Crystal record: AlWCO (P3m1)

This crystal was built from AlWCN (P3m1; itself made from WN by substitution) by replacing N by O.

PBEsol: plane-wave DFT (VASP), gave the structure
PET-OMAD-S: machine-learned potential, relaxed for itself

Computing times, on virtual CPUs of a shared server
Method | k-points | One run
PBEsol (VASP) | 15×15×7 | 62 s on 1 CPU
r2SCAN (VASP) | 15×15×7 | 2.6 min on 1 CPU
PET-OMAD-S | n/a | under 1 s on 1 CPU
One run is the wall time to compute the 4-atom cell from scratch, at fixed geometry with those k-points, plus any analysis of its bands, orbitals and charges, which differs between methods.

A machine-learned potential finds that this structure, once disturbed, distorts and gains at least 11 meV per atom. The formation energy's elemental references include diamond-cubic C. The plasma energy is the unscreened one, from the bands' slopes on the Fermi surface, which was sampled on a fine grid of its own, and not on the k-mesh. It is not the plasmon's energy, which is shifted by transitions between bands. Among metals that have been measured, Drude fits to optical data mostly come within 10% of such values for simple and noble metals. They are up to about 40% lower for transition metals and their compounds, and lower still for strongly correlated ones. The mean over directions is a root mean square. Spin-orbit coupling can matter with W: in tests on metals with 5d elements, it lowered the plasma energy by 5% typically and 17% at most. The product ρλ of resistivity and mean free path follows from the Fermi surface alone, which was sampled on a fine grid of its own, and not on the k-mesh. It assumes one mean free path λ for all electrons, and gives neither ρ nor λ by itself. The smaller it is, the less resistivity a thin film's or wire's surfaces add. As a guide to real films it is rough: among metals that have been measured, fits to resistivity against thickness match it for some, and are larger for most, at times tenfold. The mean over directions is a harmonic one, and can be far from the value in any one direction: here the values in the basal plane and along c differ by a factor of up to 1.8. Spin-orbit coupling can matter with W: in tests on W and Pt, it raised ρλ by 10 to 25%.

The crystal is trigonal (P3m1). Its primitive cell in JSON:
{"lattice_angstrom": [[2.9923, 0.0, 0.0], [-1.4961, 2.5914, 0.0], [0.0, 0.0, 5.9598]], "species": ["C", "O", "Al", "W"], "fractional": [[0.6667, 0.3333, 0.5475], [0.3333, 0.6667, 0.9731], [0.6667, 0.3333, 0.8705], [0.3333, 0.6667, 0.3589]]}

Method | Formation energy (eV/atom) | Volume per atom (Å³) | Drude plasma energy (mean over directions), in eV | Resistivity times mean free path, ρλ (mean over directions), in 10⁻¹⁶ Ω m²
PBEsol | −0.696 | 11.55 | 3.54 | 14.6
PET-OMAD-S | n/a | 11.50 | n/a | n/a

It has no band gap in PBEsol.

At 0 K, PBEsol finds no imaginary vibration at the zone centre, though PET-OMAD-S finds it unstable against strain.